Crystal record: CaMgGe (P63/mmc)

CaMgGe was modelled from CaZnGe (P63/mmc) by replacing Zn by Mg.

How was it computed?
Our DFT code relaxed the cell in PBEsol, with our DFT code's soft PAW datasets, plane waves to 420 eV, Gaussian smearing of 0.1 eV. A copy was also relaxed with the hybrid HSE06 (our DFT code).

Computing times, on virtual CPUs of a shared AMD EPYC server
Method | k-points | One run
PBEsol (our DFT code) | 11×11×5 | 26 s on 1 CPU
r2SCAN (our DFT code) | 11×11×5 | 20 s on 1 CPU
HSE06 (our DFT code) | 9×9×4 | 40 s on 6 CPUs
HISS (our DFT code) | 9×9×4 | 1.7 min on 6 CPUs
One run is the wall time to compute the 6-atom cell from scratch, at fixed geometry with those k-points, plus any analysis of its bands, orbitals and charges, which differs between methods.

A machine-learned potential finds that this structure, once disturbed, distorts and gains at least 87 meV per atom. The plasma energy is the unscreened one, from the bands' slopes on the Fermi surface, which was sampled on a fine grid of its own, and not on the k-mesh. It is not the plasmon's energy, which is shifted by transitions between bands. Among metals that have been measured, Drude fits to optical data mostly come within 10% of such values for simple and noble metals. They are up to about 40% lower for transition metals and their compounds, and lower still for strongly correlated ones. The mean over directions is a root mean square. The product ρλ of resistivity and mean free path follows from the Fermi surface alone, which was sampled on a fine grid of its own, and not on the k-mesh. It assumes one mean free path λ for all electrons, and gives neither ρ nor λ by itself. The smaller it is, the less resistivity a thin film's or wire's surfaces add. As a guide to real films it is rough: among metals that have been measured, fits to resistivity against thickness match it for some, and are larger for most, at times tenfold. The mean over directions is a harmonic one. HSE06 tends to make a metal's bands too wide and its moments too large, so a GGA is often nearer to measurement.

Where are the atoms?
The crystal is hexagonal, P63/mmc (No. 194), with a = 4.612 Å, c = 7.360 Å. Its sites are Ca 2a (0, 0, 0); Mg 2c (1/3, 2/3, 1/4); Ge 2d (2/3, 1/3, 1/4).

What does the calculation predict?
Property | Method and value
Formation energy (eV/atom) | PBEsol gives −0.519, HSE06 gives −0.520
Volume per atom (Å³) | PBEsol gives 22.60, HSE06 gives 23.54
Drude plasma energy (mean over directions), in eV | PBEsol gives 2.59
Resistivity times mean free path, ρλ (mean over directions), in 10⁻¹⁶ Ω m² | PBEsol gives 48.5

It has no band gap in PBEsol, and the states at the Fermi level are mainly Ge p and Ca d. It has none in HSE06 or HISS either. GAM in the program VASP disagrees on the formation energy, giving −0.136 eV/atom. r2SCAN in our DFT code disagrees on the resistivity times mean free path, ρλ (mean over directions), giving 82.1 × 10⁻¹⁶ Ω m².

What is known of its stability?
At 0 K, PBEsol finds it unstable, with imaginary vibration at the zone centre (down to 82i cm⁻¹).